Relaxed structures: VZrTiN3

In VZrTiN3, one N atom in 12 (next to 3 Ti and 3 V) was replaced by C, O or P. All runs used one cell of 24 atoms, in which the atoms and the lattice relaxed.

C substituting for N (next to 3 Ti and 3 V) in VZrTiN3 (P3m1), 1 in 12, relaxed in PBEsol (VASP):
{"group": "P3m1", "cell": {"a": 6.092, "c": 7.388}, "sites": [["C", "1a", 0, 0, 0.8331], ["N", "1b", "1/3", "2/3", 0.5243], ["N", "1c", "2/3", "1/3", 0.1517], ["N", "3d", 0.0014, 0.5007, 0.8269], ["N", "3d", 0.1684, 0.3369, 0.1509], ["N", "3d", 0.3342, 0.1671, 0.5208], ["Ti", "1b", "1/3", "2/3", 0.9818], ["Ti", "3d", 0.331, 0.1655, 0.9873], ["V", "1c", "2/3", "1/3", 0.6814], ["V", "3d", 0.156, 0.3119, 0.6726], ["Zr", "1a", 0, 0, 0.3348], ["Zr", "3d", 0.0001, 0.5, 0.339]]}

P substituting for N (next to 3 Ti and 3 V) in VZrTiN3 (P3m1), 1 in 12, relaxed in PBEsol (VASP):
{"group": "P3m1", "cell": {"a": 6.188, "c": 7.479}, "sites": [["N", "1b", "1/3", "2/3", 0.4967], ["N", "1c", "2/3", "1/3", 0.1557], ["N", "3d", 0.003, 0.5015, 0.8328], ["N", "3d", 0.1654, 0.3308, 0.1541], ["N", "3d", 0.3385, 0.1693, 0.5223], ["P", "1a", 0, 0, 0.8008], ["Ti", "1b", "1/3", "2/3", 0.9967], ["Ti", "3d", 0.3493, 0.1747, 0.998], ["V", "1c", "2/3", "1/3", 0.6525], ["V", "3d", 0.1957, 0.3914, 0.6751], ["Zr", "1a", 0, 0, 0.3478], ["Zr", "3d", 0.5017, 0.0034, 0.3342]]}
